Computed properties of NaAcPb2S4 (Cmme)

NaAcPb2S4 was derived from NaAcPb2S4 (I4/mmm) by rearranging the Na and Pb atoms into a pattern of space group Cmme.

HSE06: hybrid DFT (VASP), gave the structure
r2SCAN: meta-GGA DFT (VASP), relaxed for itself
PET-OMat-S+D3(BJ): machine-learned potential, relaxed for itself

Computing times, on virtual CPUs of a shared AMD EPYC server
Method | k-points | One run
HSE06 (VASP) | 2×2×2 | 8.5 min on 16 CPUs
r2SCAN (VASP) | 4×4×3 | 4 min on 6 CPUs
r2SCANh (VASP) | 2×2×2 | 4.3 min on 16 CPUs
PET-OMat-S+D3(BJ) | n/a | under 1 s on 1 CPU
One run is the wall time to compute the 16-atom cell from scratch, at fixed geometry with those k-points, plus any analysis of its bands, orbitals and charges, which differs between methods. Semilocal runs correct the energies, forces and stresses of HSE06 (VASP) for a coarse k-mesh, and a single run's time leaves them out.

Spin-orbit coupling is left out of the properties listed below, though the crystal holds Ac and Pb. The formation energy's elemental references include the S8 molecule. The HSE06 k-mesh is coarse, which can put its gap about 0.05 eV off.

Orthorhombic, Cmme (No. 67), with a = 8.482 Å, b = 11.865 Å, c = 8.516 Å
Pb 4g (0, 3/4, 0.241), 4b (1/4, 0, 1/2)
S 4e (1/4, 1/4, 0), 4f (1/4, 1/4, 1/2), 8m (0, 0.0023, 0.252)
Na 4a (1/4, 0, 0)
Ac 4g (0, 1/4, 0.245)

Na has 6 S at 2.97 to 3.02 Å; Ac has 6 S at 2.94 to 3.04 Å; Pb has 6 S at 2.95 to 3.06 Å.

Band gap (eV): HSE06 gives 1.90, r2SCAN gives 1.61
Formation energy (eV/atom): HSE06 gives −1.265, r2SCAN gives −1.391, PET-OMat-S+D3(BJ) gives −1.243
Volume per atom (Å³): HSE06 gives 26.78, r2SCAN gives 26.88, PET-OMat-S+D3(BJ) gives 25.93
Bulk modulus (GPa): PET-OMat-S+D3(BJ) gives 53
Harmonic-mean hole mass (m_e): r2SCAN gives 0.56

In HSE06 the gap is indirect; the conduction edge is mainly Pb p.

At 0 K, PET-OMat-S+D3(BJ) finds no imaginary vibration at the zone centre. In HSE06 another ordering, of space group Fmmm, lies 24 meV/atom lower.